Computed properties of Al4B2N3P3 (P3m1)

This crystal was modelled from Al4B2N3As3 (P3m1; itself made from AlN by substitution) by replacing As by P.

How was it computed?
The geometry is from rev-vdW-DF2 (VASP, 520 eV cutoff) under symmetry constraints.

Computing times, on virtual CPUs of a shared server
Method | k-points | One run
rev-vdW-DF2 (VASP) | 13×13×2 | 3 min on 8 CPUs
revTPSS (VASP) | 13×13×2 | 19 min on 2 CPUs
One run is the wall time to compute the 12-atom cell from scratch, at fixed geometry with those k-points, plus any analysis of its bands, orbitals and charges, which differs between methods.

A machine-learned potential finds that this structure, once disturbed, distorts and gains at least 158 meV per atom. The density of states is a broadened average over interpolated bands, and can be 20% or more from the value at the Fermi level itself. The formation energy's elemental references include orthorhombic P.

Where are the atoms?
The crystal is trigonal, P3m1 (No. 156), with a = 3.020 Å, c = 18.847 Å. Its sites are B 1b (1/3, 2/3, 0.4018), 1c (2/3, 1/3, 0.5148); N 1c (2/3, 1/3, 0.5950), 1b (1/3, 2/3, 0.4860), 1b (1/3, 2/3, 0.7292); Al 1c (2/3, 1/3, 0.2352), 1b (1/3, 2/3, 0.6297), 1c (2/3, 1/3, 0.7659), 1b (1/3, 2/3, 0.0020); P 1c (2/3, 1/3, 0.3604), 1b (1/3, 2/3, 0.1481), 1c (2/3, 1/3, 0.8919).

What does the calculation predict?
Property | rev-vdW-DF2
Formation energy (eV/atom) | −0.503
Volume per atom (Å³) | 12.40
Density of states within 0.4 eV of E_F (states/eV per atom) | 0.19

It has no band gap in rev-vdW-DF2.